Relaxed structures from a DFT study of interstitial Pd in Y2O3 (Ia-3)

They can include metastable forms and reference structures, such as a clean host or a free molecule. Learned potentials proposed many of the starting structures, and made any amorphous part.

A periodic cell (O96PdY64, charge +1, atomic moments summing to 1 μB), relaxed in r2SCAN:
161
Lattice="-10.6087 -10.6087 0 -10.6087 0 -10.6087 0 -10.6087 -10.6087" pbc="T T T"
O -12.136 -12.003 -20.096
O -14.988 -14.517 -19.908
O -17.308 -16.976 -19.74
Y -13.648 -16.055 -18.605
Pd -13.261 -13.261 -18.565
Y -12.874 -10.467 -18.526
Y -16.039 -13.301 -18.263
Y -10.583 -7.927 -18.205
O -17.305 -14.896 -17.392
O -14.487 -11.71 -17.438
O -9.213 -9.546 -17.391
O -16.952 -19.729 -17.291
O -14.886 -17.426 -17.295
O -11.534 -12.006 -17.223
O -14.385 -14.519 -17.035
O -19.714 -17.282 -16.95
O -12.068 -9.176 -16.919
Y -13.258 -18.236 -15.908
Y -15.905 -15.913 -15.904
Y -18.577 -13.61 -15.902
Y -10.569 -10.558 -15.861
Y -7.934 -8.285 -15.907
Y -13.201 -12.883 -15.801
O -14.417 -19.837 -14.865
O -17.381 -17.273 -14.875
O -12.098 -14.531 -14.856
O -14.418 -9.243 -14.894
O -9.088 -11.97 -14.84
O -11.653 -17.407 -14.543
O -16.942 -14.414 -14.54
O -14.858 -12.099 -14.531
O -9.523 -9.07 -14.502
O -11.645 -6.793 -14.522
O -14.524 -16.948 -14.429
O -19.834 -14.869 -14.414
O -9.239 -14.873 -14.428
O -11.964 -11.639 -14.373
O -6.666 -9.553 -14.413
Y -15.904 -18.559 -13.599
Y -10.578 -13.259 -13.583
Y -18.213 -15.908 -13.258
Y -12.911 -15.914 -13.252
Y -3.002 -10.608 -13.27
Y -12.914 -5.321 -13.276
Y -13.608 -10.593 -13.246
Y -8.28 -10.585 -13.239
Y -10.617 -18.572 -12.923
Y -15.91 -13.26 -12.912
Y -5.334 -13.263 -12.939
Y -10.598 -7.939 -12.896
O -11.997 -20.183 -12.093
O -9.247 -16.969 -12.109
O -14.531 -14.868 -12.105
O -17.297 -11.653 -12.108
O -6.674 -11.649 -12.094
O -11.981 -9.555 -12.107
O -9.233 -6.314 -12.078
O -11.644 -14.419 -11.984
O -20.188 -12.108 -11.982
O -9.557 -12.09 -11.979
O -14.877 -9.12 -12
O -4.26 -9.115 -11.979
O -6.349 -6.793 -11.987
O -11.664 -3.814 -11.991
O -12.105 -17.294 -11.657
O -6.825 -14.552 -11.682
O -17.403 -14.531 -11.654
O -14.42 -11.985 -11.654
O -3.815 -11.992 -11.666
O -9.116 -9.216 -11.631
O -12.104 -6.671 -11.628
Y -13.321 -3.03 -10.721
Y -7.979 -18.237 -10.616
Y -15.907 -15.907 -10.607
Y -10.61 -15.913 -10.61
Y -13.256 -13.602 -10.608
Y -18.553 -12.912 -10.62
Y -7.965 -12.925 -10.62
Y -15.916 -10.616 -10.611
Y -10.608 -10.607 -10.604
Y -5.297 -10.605 -10.602
Y -13.262 -8.325 -10.62
Y -2.654 -8.287 -10.614
Y -7.954 -7.601 -10.602
Y -10.607 -5.294 -10.599
O -9.114 -14.536 -9.565
O -12.102 -11.986 -9.567
O -17.416 -9.241 -9.572
O -6.79 -9.226 -9.568
O -14.453 -6.738 -9.603
O -3.811 -6.676 -9.568
O -9.111 -3.916 -9.552
O -9.57 -17.402 -9.231
O -14.867 -14.415 -9.232
O -16.959 -12.105 -9.232
O -6.368 -12.096 -9.241
O -11.658 -9.116 -9.229
O -1.026 -9.096 -9.228
O -9.574 -6.784 -9.224
O -11.986 -14.869 -9.119
O -9.234 -11.654 -9.118
O -14.541 -9.584 -9.122
O -3.911 -9.548 -9.098
O -6.681 -6.343 -9.113
O -12.035 -4.204 -9.084
O -9.216 -1.017 -9.13
Y -10.609 -13.262 -8.3
Y -15.939 -7.986 -8.318
Y -5.304 -7.945 -8.3
Y -10.483 -2.612 -8.259
Y -8.307 -15.921 -7.965
Y -12.92 -10.616 -7.956
Y -7.624 -10.599 -7.968
Y -2.993 -5.298 -7.957
Y -18.214 -10.602 -7.948
Y -8.289 -5.314 -7.945
Y -10.609 -7.968 -7.614
Y -5.303 -2.652 -7.613
O -14.536 -11.653 -6.795
O -9.232 -9.571 -6.801
O -12.002 -6.365 -6.816
O -1.372 -6.329 -6.792
O -6.679 -4.26 -6.795
O -9.563 -14.418 -6.681
O -11.655 -12.107 -6.681
O -6.339 -9.129 -6.689
O -4.255 -6.797 -6.685
O -9.545 -3.817 -6.672
O -6.801 -11.997 -6.362
O -12.102 -9.238 -6.345
O -9.123 -6.687 -6.346
O -3.811 -3.927 -6.347
O -6.799 -1.377 -6.348
Y -10.605 -15.906 -5.302
Y -13.265 -12.92 -5.305
Y -10.614 -10.615 -5.307
Y -5.306 -10.619 -5.315
Y -7.959 -8.313 -5.312
Y -2.651 -7.589 -5.294
Y -10.616 -5.308 -5.312
Y -5.305 -5.306 -5.31
Y -7.948 -2.989 -5.294
Y -5.303 -0.001 -5.304
O -9.119 -11.991 -4.259
O -6.797 -6.698 -4.282
O -1.493 -3.928 -4.26
O -9.564 -9.12 -3.926
O -6.356 -3.823 -3.934
O -4.269 -1.494 -3.929
O -11.99 -11.654 -3.808
O -6.679 -9.599 -3.836
O -3.932 -6.358 -3.807
Y -10.612 -13.263 -3.002
Y -5.315 -7.975 -3.018
Y -8.308 -10.614 -2.656
Y -7.633 -5.328 -2.675
O -3.949 -4.274 -1.541
O -6.39 -6.844 -1.411
O -9.141 -9.249 -1.038
Y -5.344 -5.355 -0.052
Y -0.008 0 -0.01

A periodic cell (O96PdY64, charge +3, atomic moments summing to 1 μB), relaxed in r2SCAN:
161
Lattice="-10.6087 -10.6087 0 -10.6087 0 -10.6087 0 -10.6087 -10.6087" pbc="T T T"
O -12.276 -12.055 -19.958
O -14.819 -14.401 -19.865
O -17.289 -16.939 -19.741
Y -13.605 -16.131 -18.604
Pd -13.261 -13.261 -18.565
Y -12.918 -10.39 -18.526
Y -16.11 -13.299 -18.28
Y -10.577 -7.93 -18.202
O -14.448 -11.853 -17.574
O -17.283 -14.91 -17.391
O -9.234 -9.583 -17.389
O -16.962 -19.719 -17.298
O -14.87 -17.407 -17.295
O -11.703 -12.121 -17.265
O -14.246 -14.467 -17.172
O -19.719 -17.294 -16.95
O -12.073 -9.199 -16.908
Y -13.246 -18.245 -15.893
Y -15.937 -15.958 -15.886
Y -18.578 -13.614 -15.892
Y -10.579 -10.578 -15.86
Y -7.947 -8.301 -15.915
Y -13.222 -12.912 -15.724
O -14.425 -19.832 -14.869
O -17.385 -17.275 -14.889
O -9.11 -11.979 -14.861
O -14.431 -9.25 -14.911
O -12.11 -14.546 -14.847
O -14.883 -12.096 -14.552
O -11.65 -17.41 -14.54
O -16.925 -14.43 -14.548
O -9.566 -9.107 -14.53
O -11.647 -6.79 -14.519
O -14.534 -16.946 -14.434
O -19.828 -14.867 -14.416
O -9.234 -14.88 -14.42
O -11.972 -11.657 -14.383
O -6.684 -9.547 -14.419
Y -15.911 -18.569 -13.597
Y -10.57 -13.275 -13.573
Y -18.216 -15.902 -13.254
Y -2.995 -10.594 -13.284
Y -12.908 -5.328 -13.276
Y -12.919 -15.927 -13.238
Y -13.615 -10.585 -13.245
Y -8.291 -10.592 -13.249
Y -10.611 -18.561 -12.925
Y -15.916 -13.262 -12.906
Y -5.344 -13.246 -12.949
Y -10.612 -7.955 -12.907
O -11.989 -20.184 -12.087
O -9.23 -16.974 -12.102
O -14.537 -14.867 -12.109
O -17.303 -11.654 -12.105
O -6.68 -11.642 -12.102
O -11.993 -9.553 -12.112
O -9.242 -6.313 -12.08
O -11.645 -14.429 -11.983
O -20.206 -12.092 -11.973
O -9.563 -12.088 -11.988
O -14.875 -9.122 -12.002
O -4.264 -9.111 -11.981
O -6.361 -6.792 -11.997
O -11.639 -3.817 -11.969
O -12.098 -17.298 -11.652
O -17.415 -14.525 -11.659
O -6.804 -14.543 -11.66
O -14.425 -11.982 -11.666
O -3.804 -11.975 -11.674
O -9.121 -9.212 -11.652
O -12.091 -6.663 -11.61
Y -13.301 -3 -10.797
Y -7.966 -18.221 -10.607
Y -15.91 -15.904 -10.608
Y -10.608 -15.911 -10.603
Y -13.257 -13.599 -10.606
Y -18.554 -12.907 -10.629
Y -7.982 -12.922 -10.63
Y -15.916 -10.616 -10.609
Y -10.613 -10.607 -10.605
Y -5.313 -10.594 -10.616
Y -13.261 -8.327 -10.621
Y -2.667 -8.277 -10.629
Y -7.951 -7.611 -10.608
Y -10.561 -5.317 -10.631
O -9.109 -14.537 -9.561
O -12.103 -11.982 -9.567
O -17.412 -9.227 -9.571
O -6.798 -9.226 -9.569
O -14.45 -6.713 -9.614
O -3.821 -6.676 -9.57
O -9.129 -3.914 -9.541
O -6.376 -12.108 -9.253
O -9.561 -17.412 -9.224
O -14.869 -14.416 -9.236
O -16.973 -12.102 -9.236
O -11.658 -9.112 -9.232
O -1.044 -9.115 -9.227
O -9.577 -6.78 -9.232
O -11.982 -14.869 -9.117
O -9.235 -11.648 -9.124
O -14.544 -9.568 -9.122
O -3.936 -9.536 -9.09
O -6.69 -6.341 -9.121
O -9.239 -1.003 -9.13
O -12.075 -4.06 -8.947
Y -10.612 -13.258 -8.296
Y -15.946 -7.982 -8.32
Y -5.321 -7.929 -8.294
Y -10.412 -2.614 -8.241
Y -8.315 -15.924 -7.961
Y -18.208 -10.598 -7.952
Y -12.923 -10.616 -7.954
Y -7.633 -10.585 -7.976
Y -2.99 -5.297 -7.959
Y -8.28 -5.327 -7.937
Y -10.593 -7.984 -7.619
Y -5.302 -2.655 -7.616
O -14.54 -11.653 -6.796
O -9.224 -9.572 -6.792
O -11.978 -6.376 -6.823
O -1.37 -6.345 -6.791
O -6.679 -4.265 -6.789
O -9.549 -14.419 -6.677
O -11.653 -12.106 -6.677
O -6.337 -9.133 -6.681
O -4.256 -6.801 -6.681
O -9.538 -3.805 -6.66
O -6.785 -11.998 -6.372
O -6.805 -1.376 -6.351
O -12.093 -9.237 -6.343
O -9.116 -6.686 -6.344
O -3.811 -3.931 -6.346
Y -10.607 -15.906 -5.303
Y -13.266 -12.922 -5.307
Y -10.613 -10.617 -5.305
Y -5.352 -10.596 -5.281
Y -7.963 -8.302 -5.305
Y -2.653 -7.586 -5.291
Y -10.6 -5.319 -5.297
Y -5.301 -5.306 -5.307
Y -7.932 -2.991 -5.282
Y -5.306 -0.002 -5.309
O -9.108 -11.997 -4.254
O -6.793 -6.701 -4.26
O -1.489 -3.93 -4.246
O -9.553 -9.121 -3.916
O -6.35 -3.824 -3.924
O -4.269 -1.483 -3.929
O -11.985 -11.654 -3.804
O -6.672 -9.6 -3.833
O -3.921 -6.359 -3.8
Y -10.607 -13.259 -3.006
Y -5.302 -7.957 -3.005
Y -8.307 -10.619 -2.659
Y -7.622 -5.32 -2.664
O -3.942 -4.255 -1.529
O -6.348 -6.806 -1.383
O -9.138 -9.247 -1.024
Y -5.335 -5.334 -0.052
Y -10.586 -10.564 -0.026

A periodic cell (O48PdY32), relaxed in r2SCAN:
81
Lattice="0 0 -10.6087 0 10.6087 0 10.6087 0 0" pbc="T T T"
Y 5.351 10.557 -10.577
O 9.171 9.246 -9.654
O 3.827 1.364 -9.592
O 6.79 3.927 -9.598
O 1.487 6.689 -9.593
O 9.585 1.544 -9.261
O 1.052 3.809 -9.26
O 6.273 6.736 -9.264
O 9.241 6.283 -9.203
O 4.215 9.103 -9.224
O 6.704 1.085 -9.124
O 3.913 4.262 -9.14
O 1.372 9.579 -9.14
Pd 7.575 8.334 -8.356
Y 5.294 2.66 -8.328
Y 10.6 7.965 -8.335
Y 2.974 0.02 -7.979
Y 8.357 0.163 -7.952
Y 2.285 5.303 -7.989
Y 7.588 5.31 -7.985
Y 0.015 2.694 -7.622
Y 5.136 7.929 -7.572
O 1.371 1.067 -6.819
O 9.216 4.286 -6.823
O 3.858 6.307 -6.78
O 6.66 9.63 -6.758
O 4.251 1.503 -6.701
O 6.335 3.807 -6.708
O 1.013 6.799 -6.711
O 9.625 9.183 -6.688
O 1.487 3.938 -6.365
O 9.147 1.441 -6.327
O 6.729 6.668 -6.301
O 3.756 9.24 -6.343
Y 0.01 0.021 -5.306
Y 5.283 0.013 -5.308
Y 2.649 2.314 -5.319
Y 7.939 3.018 -5.321
Y 5.279 5.285 -5.311
Y 10.592 5.313 -5.333
Y 2.605 7.602 -5.303
Y 7.945 8.318 -5.328
O 6.79 1.385 -4.284
O 3.794 3.915 -4.261
O 9.106 6.692 -4.304
O 1.491 9.239 -4.268
O 9.564 3.809 -3.958
O 1.058 1.505 -3.935
O 4.234 6.798 -3.948
O 6.331 9.118 -3.947
O 3.917 1.047 -3.82
O 6.668 4.247 -3.827
O 1.361 6.341 -3.833
O 9.22 9.573 -3.829
Y 5.296 2.638 -3.005
Y 0 7.968 -3.038
Y 2.316 0.003 -2.66
Y 7.601 0.006 -2.679
Y 2.987 5.301 -2.67
Y 8.307 5.283 -2.716
Y -0.001 2.65 -2.334
Y 5.278 7.958 -2.346
O 6.669 6.323 -1.563
O 9.227 1.048 -1.524
O 1.386 4.241 -1.527
O 9.598 6.763 -1.461
O 3.936 9.573 -1.492
O 6.335 1.473 -1.384
O 4.253 3.8 -1.402
O 1.036 9.117 -1.406
O 1.499 1.381 -1.068
O 9.11 3.928 -1.085
O 3.797 6.681 -1.067
O 6.803 9.205 -1.107
Y 7.975 7.554 -0.184
Y 0.013 0.015 -0.035
Y 7.949 2.324 -0.041
Y 2.661 2.983 -0.025
Y 0.016 5.289 -0.045
Y 5.285 5.29 -0.035
Y 2.641 8.307 -0.026

A periodic cell (O48PdY32, charge +1, atomic moments summing to 1 μB), relaxed in r2SCAN:
81
Lattice="0 0 -10.6087 0 10.6087 0 10.6087 0 0" pbc="T T T"
Y 7.949 2.264 -10.591
Y 2.653 2.966 -10.583
Y 0.021 5.288 -10.586
Y 5.279 5.287 -10.604
Y 2.656 8.289 -10.596
Y 0 10.581 -10.594
Y 5.3 10.584 -10.603
O 6.776 3.889 -9.581
O 1.492 6.674 -9.56
O 9.107 9.213 -9.562
O 3.83 1.371 -9.539
O 6.323 6.779 -9.277
O 9.571 1.472 -9.221
O 1.048 3.795 -9.212
O 4.263 9.112 -9.222
O 6.679 1.03 -9.107
O 3.922 4.242 -9.082
O 9.245 6.335 -9.145
O 1.381 9.552 -9.1
Y 5.302 2.636 -8.289
Y 10.597 7.948 -8.296
Y 7.659 5.27 -8.071
Y 2.282 5.296 -7.977
Y 8.306 10.603 -7.967
Y 2.997 10.599 -7.95
Y 0.013 2.621 -7.618
Y 5.32 7.981 -7.64
O 1.382 1.019 -6.783
O 9.252 4.2 -6.819
O 3.911 6.364 -6.827
O 6.66 9.639 -6.786
O 4.26 1.517 -6.653
O 1.019 6.774 -6.671
O 7.066 6.905 -6.656
O 9.594 9.142 -6.687
O 6.344 3.907 -6.616
O 9.13 1.341 -6.342
O 1.526 3.915 -6.324
O 3.8 9.219 -6.347
Y 2.606 2.239 -5.276
Y 7.986 2.877 -5.273
Y 4.896 5.144 -5.327
Y 0.017 5.252 -5.3
Y 2.602 7.633 -5.304
Y 7.97 8.454 -5.318
Y 0.016 10.592 -5.293
Y 5.27 10.6 -5.281
Pd 7.44 5.596 -5.137
O 6.778 1.335 -4.239
O 3.682 3.849 -4.158
O 9.066 6.693 -4.229
O 1.484 9.213 -4.24
O 1.026 1.453 -3.896
O 9.573 3.765 -3.899
O 4.188 6.734 -3.943
O 6.325 9.104 -3.922
O 3.906 1.015 -3.78
O 1.328 6.333 -3.795
O 9.238 9.578 -3.79
O 6.683 4.175 -3.733
Y 10.6 7.956 -2.965
Y 5.277 2.598 -2.946
Y 2.928 5.298 -2.577
Y 2.302 10.576 -2.62
Y 7.596 10.586 -2.624
Y 8.326 5.247 -2.512
Y 0.001 2.606 -2.276
Y 5.296 7.911 -2.327
O 9.22 1.012 -1.472
O 1.358 4.225 -1.462
O 6.678 6.315 -1.484
O 3.928 9.533 -1.485
O 6.336 1.464 -1.363
O 4.237 3.787 -1.355
O 9.569 6.769 -1.364
O 1.035 9.083 -1.361
O 1.499 1.345 -1.015
O 9.132 3.885 -0.976
O 3.797 6.666 -1.033
O 6.778 9.199 -1.046
Y 7.943 7.609 -0.001

A periodic cell (O48PdY32, charge +1, atomic moments summing to 1 μB), relaxed in r2SCAN:
81
Lattice="0 0 -10.6087 0 10.6087 0 10.6087 0 0" pbc="T T T"
Y 7.957 2.286 -10.598
Y 5.309 5.305 -10.597
Y 0.008 10.606 -10.595
Y 5.303 10.595 -10.603
O 1.412 6.604 -9.677
O 3.823 1.373 -9.555
O 6.801 3.916 -9.566
O 9.104 9.221 -9.569
O 9.578 1.485 -9.217
O 1.046 3.757 -9.24
O 6.356 6.805 -9.215
O 4.215 9.076 -9.173
O 6.683 1.016 -9.102
O 3.931 4.241 -9.111
O 9.19 6.301 -9.142
O 1.404 9.475 -9.068
Y 5.331 2.652 -8.304
Y 10.482 7.91 -8.335
Y 2.287 5.191 -8.002
Y 7.611 5.281 -7.953
Y 8.323 0.012 -7.944
Y 3.039 0.103 -7.895
Pd 2.664 7.951 -7.949
Y 10.604 2.642 -7.594
Y 5.454 7.991 -7.562
O 1.395 1.052 -6.787
O 9.253 4.278 -6.796
O 3.924 6.426 -6.83
O 6.744 9.601 -6.755
O 4.28 1.536 -6.658
O 6.357 3.808 -6.68
O 1.113 6.827 -6.724
O 9.578 9.097 -6.683
O 9.133 1.378 -6.332
O 1.504 3.92 -6.343
O 6.831 6.681 -6.328
O 3.915 9.298 -6.219
Y 5.363 0.046 -5.262
Y 2.666 2.32 -5.268
Y 7.979 3.008 -5.299
Y 0.024 5.306 -5.295
Y 5.319 5.295 -5.302
Y 7.986 8.311 -5.268
Y 0.017 10.597 -5.301
Y 2.704 7.647 -5.175
O 3.83 3.934 -4.259
O 9.146 6.683 -4.269
O 6.854 1.408 -4.207
O 1.502 9.235 -4.232
O 1.052 1.485 -3.922
O 9.598 3.823 -3.94
O 4.298 6.776 -3.908
O 6.373 9.124 -3.901
O 3.95 1.069 -3.778
O 6.69 4.283 -3.83
O 1.4 6.356 -3.797
O 9.248 9.57 -3.801
Y 5.332 2.663 -2.976
Y 10.603 7.953 -2.985
Y 8.308 5.302 -2.666
Y 2.32 0.017 -2.648
Y 3.006 5.276 -2.641
Y 7.627 10.6 -2.624
Y 10.602 2.629 -2.313
Y 5.331 7.949 -2.305
O 9.246 1.01 -1.457
O 1.376 4.223 -1.511
O 6.687 6.332 -1.488
O 3.927 9.546 -1.492
O 4.274 3.808 -1.367
O 9.562 6.777 -1.388
O 1.028 9.125 -1.381
O 6.337 1.47 -1.349
O 9.082 3.886 -1.081
O 3.824 6.666 -1.058
O 1.496 1.359 -1.03
O 6.789 9.219 -1.021
Y 2.623 8.255 -0.114
Y 2.661 2.973 -0.021
Y 10.573 5.248 -0.026
Y 7.948 7.591 -0.02

A periodic cell (O48PdY32, charge +4), relaxed in HSE06:
81
Lattice="0 0 -10.6087 0 10.6087 0 10.6087 0 0" pbc="T T T"
O 3.822 1.383 -9.573
O 6.782 3.943 -9.614
O 1.494 6.672 -9.555
O 4.211 9.101 -9.259
O 8.886 9.135 -9.328
O 9.557 1.48 -9.242
O 1.06 3.805 -9.234
O 6.671 1.097 -9.112
O 3.94 4.286 -9.15
O 6.601 7.03 -9.149
O 1.365 9.602 -9.149
O 9.152 6.585 -8.883
Y 5.266 2.659 -8.318
Y 0.239 7.96 -8.267
Y 2.995 0.033 -7.976
Y 8.272 0.221 -7.954
Y 7.66 5.071 -7.972
Y 2.328 5.259 -7.951
Pd 7.966 7.95 -7.963
Y 5.085 7.94 -7.658
Y 0.057 2.632 -7.609
O 6.78 9.316 -7.044
O 1.383 1.006 -6.776
O 9.261 4.195 -6.814
O 3.958 6.298 -6.778
O 9.33 8.87 -6.777
O 4.263 1.487 -6.693
O 6.374 3.813 -6.685
O 1.112 6.8 -6.667
O 7.045 6.766 -6.598
O 1.501 3.91 -6.354
O 3.829 9.229 -6.372
O 9.149 1.35 -6.312
Y 5.242 0.03 -5.268
Y 2.654 2.305 -5.309
Y 7.979 2.982 -5.271
Y 5.27 5.226 -5.274
Y 0.015 5.29 -5.304
Y 2.675 7.599 -5.265
Y 0.047 0.04 -5.24
Y 7.955 8.255 -5.082
O 6.779 1.367 -4.299
O 3.84 3.916 -4.276
O 1.502 9.222 -4.259
O 9.116 6.656 -4.209
O 6.315 9.137 -3.955
O 1.046 1.466 -3.928
O 9.576 3.807 -3.921
O 4.301 6.764 -3.939
O 3.932 1.029 -3.839
O 6.695 4.247 -3.817
O 1.398 6.341 -3.821
O 9.245 9.542 -3.827
Y 5.311 2.639 -3
Y 0.049 7.937 -2.992
Y 7.613 0.04 -2.671
Y 3.003 5.297 -2.666
Y 2.322 10.604 -2.652
Y 8.319 5.252 -2.647
Y 0.011 2.653 -2.318
Y 5.275 7.963 -2.326
O 9.237 1.045 -1.5
O 1.393 4.262 -1.48
O 6.687 6.359 -1.49
O 3.925 9.559 -1.496
O 6.356 1.484 -1.397
O 4.278 3.826 -1.39
O 9.617 6.764 -1.362
O 1.022 9.138 -1.379
O 3.821 6.68 -1.058
O 6.815 9.246 -1.108
O 1.482 1.377 -1.042
O 9.153 3.925 -1.019
Y 7.976 7.646 -0.236
Y 0.083 5.261 -0.052
Y 5.276 5.253 -0.08
Y 2.648 8.303 -0.053
Y 5.307 0.002 -0.013
Y 0.053 0.067 -0.043
Y 7.952 2.311 -0.047
Y 2.67 2.987 -0.008

A periodic cell (O48PdY32, charge +3, net moment 1 μB), relaxed in HSE06:
81
Lattice="0 0 -10.6087 0 10.6087 0 10.6087 0 0" pbc="T T T"
Y 2.646 2.989 -10.601
Y 5.293 10.598 -10.605
O 3.805 1.373 -9.564
O 6.756 3.896 -9.602
O 1.472 6.679 -9.535
O 8.908 9.136 -9.329
O 9.552 1.479 -9.225
O 1.032 3.816 -9.22
O 6.398 6.825 -9.246
O 4.201 9.1 -9.244
O 6.664 1.067 -9.096
O 3.915 4.268 -9.133
O 1.353 9.59 -9.132
O 9.118 6.552 -8.917
Y 5.252 2.64 -8.31
Y 0.182 7.977 -8.238
Y 2.982 0.022 -7.962
Y 7.608 5.087 -7.98
Pd 7.949 7.946 -7.951
Y 8.289 0.195 -7.921
Y 2.306 5.26 -7.94
Y 5.106 7.914 -7.664
Y 0.037 2.642 -7.592
O 6.779 9.338 -6.985
O 1.374 1.014 -6.769
O 9.233 4.215 -6.806
O 3.936 6.301 -6.77
O 4.256 1.466 -6.682
O 6.346 3.803 -6.677
O 1.087 6.791 -6.658
O 9.5 9.065 -6.656
O 6.989 6.755 -6.573
O 3.817 9.212 -6.367
O 9.141 1.386 -6.3
O 1.484 3.909 -6.337
Y 0.017 0.008 -5.255
Y 5.244 0.007 -5.271
Y 2.642 2.293 -5.301
Y 7.962 2.987 -5.265
Y 5.264 5.237 -5.272
Y 10.605 5.293 -5.297
Y 2.655 7.595 -5.257
Y 7.988 8.29 -5.114
O 6.773 1.357 -4.289
O 3.829 3.912 -4.271
O 9.106 6.663 -4.211
O 1.493 9.216 -4.24
O 1.044 1.476 -3.908
O 9.562 3.809 -3.911
O 4.278 6.762 -3.932
O 6.325 9.122 -3.946
O 3.925 1.016 -3.829
O 6.679 4.247 -3.814
O 1.379 6.333 -3.808
O 9.236 9.544 -3.771
Y 5.299 2.636 -2.992
Y 0.032 7.935 -2.97
Y 7.596 0.027 -2.652
Y 2.989 5.289 -2.65
Y 8.302 5.256 -2.641
Y 2.3 10.602 -2.643
Y 10.598 2.646 -2.301
Y 5.257 7.956 -2.323
O 9.218 1.036 -1.479
O 1.363 4.266 -1.464
O 6.662 6.347 -1.522
O 3.909 9.558 -1.486
O 6.336 1.473 -1.382
O 4.244 3.806 -1.385
O 1.01 9.129 -1.361
O 9.572 6.77 -1.347
O 3.796 6.675 -1.054
O 6.792 9.228 -1.082
O 1.459 1.371 -1.022
O 9.125 3.926 -1.004
Y 7.91 7.601 -0.179
Y 0.024 0.044 -0.021
Y 7.936 2.296 -0.028
Y 0.045 5.275 -0.022
Y 5.272 5.274 -0.038
Y 2.633 8.296 -0.037

A periodic cell (O48PdY32, charge +2, net moment 2 μB), relaxed in HSE06:
81
Lattice="0 0 -10.6087 0 10.6087 0 10.6087 0 0" pbc="T T T"
Y 2.647 2.993 -10.607
O 3.805 1.374 -9.566
O 6.766 3.909 -9.586
O 1.506 6.674 -9.553
O 9.043 9.2 -9.468
O 9.549 1.503 -9.224
O 1.04 3.806 -9.218
O 6.433 6.851 -9.206
O 4.228 9.101 -9.232
O 6.667 1.058 -9.107
O 3.923 4.271 -9.124
O 1.379 9.581 -9.135
O 9.204 6.429 -9.046
Y 5.262 2.641 -8.31
Y 0.161 7.956 -8.295
Y 2.985 0.017 -7.96
Y 7.606 5.126 -7.96
Pd 7.949 7.945 -7.951
Y 8.291 0.157 -7.941
Y 2.304 5.265 -7.942
Y 0.027 2.641 -7.593
Y 5.127 7.935 -7.607
O 6.693 9.462 -6.856
O 1.366 1.011 -6.778
O 9.23 4.224 -6.795
O 3.91 6.31 -6.767
O 4.249 1.476 -6.684
O 6.348 3.78 -6.678
O 1.061 6.79 -6.67
O 9.464 9.04 -6.696
O 6.854 6.691 -6.434
O 9.131 1.374 -6.316
O 1.483 3.908 -6.336
O 3.782 9.217 -6.349
Y 2.643 2.289 -5.296
Y 7.959 2.981 -5.27
Y 5.292 5.266 -5.288
Y 10.606 5.29 -5.294
Y 2.641 7.588 -5.263
Y 0.002 10.603 -5.271
Y 5.269 10.607 -5.294
Y 7.937 8.289 -5.129
O 6.775 1.362 -4.277
O 3.82 3.913 -4.267
O 1.48 9.215 -4.25
O 9.105 6.665 -4.228
O 1.026 1.466 -3.919
O 9.565 3.802 -3.913
O 4.273 6.772 -3.926
O 6.312 9.129 -3.912
O 3.917 1.022 -3.823
O 6.682 4.245 -3.812
O 1.377 6.33 -3.807
O 9.222 9.546 -3.786
Y 5.293 2.639 -3
Y 0.022 7.936 -2.986
Y 7.591 0.024 -2.646
Y 2.997 5.288 -2.649
Y 8.306 5.258 -2.647
Y 2.293 10.603 -2.644
Y 10.604 2.643 -2.294
Y 5.267 7.954 -2.307
O 9.216 1.037 -1.481
O 1.372 4.261 -1.471
O 6.676 6.345 -1.508
O 3.912 9.561 -1.486
O 6.333 1.48 -1.38
O 4.263 3.816 -1.375
O 9.585 6.762 -1.381
O 1.016 9.119 -1.367
O 6.793 9.227 -1.065
O 1.468 1.369 -1.026
O 9.122 3.92 -1.016
O 3.809 6.677 -1.043
Y 7.96 7.603 -0.164
Y 10.605 0.016 -0.005
Y 7.938 2.302 -0.024
Y 0.02 5.283 0
Y 5.286 5.288 -0.023
Y 2.648 8.303 -0.03
Y 5.292 10.602 0.001

A periodic cell (O48PdY32, charge +1, net moment 1 μB), relaxed in HSE06:
81
Lattice="0 0 -10.6087 0 10.6087 0 10.6087 0 0" pbc="T T T"
Y 2.626 2.985 -10.601
Y 10.603 5.304 -10.596
Y 5.301 10.592 -10.597
Y 10.598 10.603 -10.607
O 3.805 1.362 -9.566
O 6.755 3.866 -9.597
O 1.487 6.683 -9.544
O 9.065 9.204 -9.472
O 6.23 6.7 -9.294
O 9.567 1.501 -9.22
O 1.023 3.822 -9.217
O 4.231 9.107 -9.231
O 6.685 1.036 -9.101
O 3.9 4.235 -9.126
O 9.167 6.398 -9.074
O 1.381 9.578 -9.127
Y 5.269 2.623 -8.314
Y 0.114 7.986 -8.262
Y 2.987 0.005 -7.953
Y 7.561 5.154 -7.987
Pd 7.949 7.945 -7.951
Y 8.337 0.128 -7.914
Y 2.302 5.277 -7.949
Y 0.02 2.659 -7.589
Y 5.175 7.904 -7.64
O 1.389 1.048 -6.776
O 9.212 4.247 -6.802
O 3.907 6.313 -6.774
O 6.73 9.493 -6.829
O 4.266 1.461 -6.685
O 6.33 3.782 -6.682
O 1.058 6.784 -6.671
O 9.667 9.19 -6.609
O 6.832 6.687 -6.43
O 3.801 9.208 -6.357
O 9.143 1.416 -6.306
O 1.484 3.92 -6.336
Y 0.024 0.029 -5.256
Y 2.663 2.298 -5.301
Y 7.952 2.997 -5.281
Y 5.299 5.287 -5.295
Y 10.597 5.3 -5.305
Y 2.641 7.599 -5.276
Y 5.294 10.588 -5.306
Y 7.997 8.324 -5.186
O 6.791 1.357 -4.274
O 3.83 3.918 -4.279
O 9.113 6.68 -4.24
O 1.506 9.229 -4.224
O 1.079 1.517 -3.888
O 9.563 3.809 -3.915
O 4.258 6.777 -3.933
O 6.343 9.11 -3.919
O 3.937 1.013 -3.826
O 6.681 4.249 -3.812
O 1.368 6.336 -3.811
O 9.236 9.56 -3.761
Y 5.297 2.631 -3.008
Y 0.02 7.947 -2.975
Y 2.98 5.279 -2.66
Y 8.306 5.277 -2.654
Y 2.31 0.003 -2.632
Y 7.591 0.005 -2.64
Y 10.6 2.651 -2.285
Y 5.269 7.943 -2.318
O 9.216 1.033 -1.481
O 1.352 4.269 -1.468
O 6.662 6.331 -1.532
O 3.921 9.555 -1.482
O 6.335 1.474 -1.378
O 4.21 3.764 -1.406
O 9.554 6.781 -1.374
O 1.031 9.114 -1.36
O 3.783 6.663 -1.069
O 6.784 9.211 -1.053
O 1.458 1.365 -1.014
O 9.106 3.925 -1.02
Y 7.9 7.567 -0.107
Y 7.945 2.286 -0.013
Y 5.264 5.254 -0.038
Y 2.648 8.292 -0.017
